Monoclinic ZnCdBi4O12 from first principles

This crystal was modelled from ZnBi2O6 (Pmn21) by replacing 50% of the Zn by Cd in an ordered pattern.

Method
Structure relaxed by r2SCAN in the program VASP. Also run on that structure: the hybrid HSE03 (VASP). Relaxed separately: PBE (VASP).

Computing times, on virtual CPUs of a shared server
Method | k-points | One run
r2SCAN (VASP) | 3×4×4 | not given
r2SCAN (GPAW) | 3×4×4 | 29 min on 8 CPUs
PBE (VASP) | 3×4×4 | not given
SCAN (VASP) | 3×4×4 | not given
HSE03 (VASP) | 2×2×2 | not given
One run is the wall time to compute the 18-atom cell from scratch, at fixed geometry with those k-points, plus any analysis of its bands, orbitals and charges, which differs between methods.

Spin-orbit coupling is left out of the properties listed below, though the crystal holds Bi.

Properties
Method | Band gap (eV) | Formation energy (eV/atom) | Volume per atom (Å³)
r2SCAN | 0.27 | −0.935 | 13.79
HSE03 | 0.68 | n/a | n/a
PBE | 0.05 | −0.800 | 14.49

The r2SCAN gap is so narrow that the bands may be crossed or inverted. Local-orbital PBE in the program CP2K disagrees on the formation energy, giving −0.544 eV/atom.

Stability
At 0 K, the machine-learned potential MACE-MPA-0+D3(BJ) finds no imaginary vibration in a supercell of 72 atoms. Its r2SCAN energy of mixing from ZnBi2O6 and CdBi2O6 in the Pmn21 structure is +7 meV/atom.

Structure
The crystal is monoclinic (Pm). Its primitive cell in extended XYZ format, in Å:
18
Lattice="0 0 7.94 5.7498 0.0216 0 0.02 5.4378 0" pbc="T T T"
O 0.398 3.671 5.491
O 5.318 0.956 6.554
O 3.062 4.328 2.551
O 2.728 1.571 1.385
O 2.728 1.571 6.555
O 3.062 4.328 5.389
O 5.318 0.956 1.386
O 0.398 3.671 2.449
O 1.194 0.738 3.97
O 4.517 3.665 0
O 4.062 2.112 3.97
O 1.912 4.834 0
Cd 1.842 2.856 3.97
Zn 3.897 0.21 0
Bi 4.354 2.781 1.966
Bi 1.377 0.029 1.943
Bi 1.377 0.029 5.997
Bi 4.354 2.781 5.974